Triclinic CuAgHgSiSeTe3 from first principles

This crystal was derived from Ag2HgSiSeTe3 (Cm) by replacing 50% of the Ag by Na in an ordered pattern, then replacing Na by Cu.

Structure relaxed by PBEsol in our DFT code. Relaxed separately: the hybrid HSE06 (our DFT code) and the machine-learned potential PET-OMAD-S.

Computing times, on virtual CPUs of a shared AMD EPYC server
Method | k-points | One run
PBEsol (our DFT code) | 5×5×4 | 1.8 min on 1 CPU
r2SCAN (GPAW) | 5×5×4 | not given
HSEsol (VASP) | 3×3×3 | not given
HSE06 (our DFT code) | 3×3×2 | 97 s on 1 CPU
PET-OMAD-S | n/a | under 1 s on 1 CPU
One run is the wall time to compute the 8-atom cell from scratch, at fixed geometry with those k-points, plus any analysis of its bands, orbitals and charges, which differs between methods. Semilocal runs correct the energies, forces and stresses of HSE06 (our DFT code) for a coarse k-mesh, and a single run's time leaves them out.

An atom moved by 0.8 Å as the cell relaxed, so its bonds may not be those that it was built with. Spin-orbit coupling is left out of the properties listed below, though the crystal holds Hg and Te. The HSE06 k-mesh is coarse, which can put its gap about 0.1 eV off.

Triclinic, P1 (No. 1), with a = 6.115 Å, b = 6.146 Å, c = 7.228 Å, α = 114.9°, β = 114.3°, γ = 90.2°
Si (0.993, 0.993, 0.525)
Se (0.877, 0.906, 0.758)
Cu (0.767, 0.238, 0.999)
Ag (0.240, 0.770, 0.999)
Te (0.372, 0.345, 0.785), (0.090, 0.633, 0.250), (0.663, 0.115, 0.253)
Hg (0.491, 0.492, 0.509)

Cu has 1 Se at 2.38 and 3 Te at 2.53 to 2.54 Å; Si has 1 Se at 2.32 and 3 Te at 2.54 to 2.56 Å; Ag has 1 Se at 2.59 and 3 Te at 2.71 to 2.74 Å.

Property | PBEsol | HSE06 | PET-OMAD-S
Band gap (eV) | 0.00 | 0.81 | n/a
Formation energy (eV/atom) | −0.113 | −0.257 | −0.103
Volume per atom (Å³) | 27.44 | 28.40 | 27.55
Bulk modulus (GPa) | 52 | n/a | 49
Harmonic-mean electron mass (m_e) | n/a | 0.098 | n/a
Harmonic-mean hole mass (m_e) | n/a | 0.22 | n/a

It has no band gap in PBEsol.

At 0 K, PBEsol finds no imaginary vibration at the zone centre.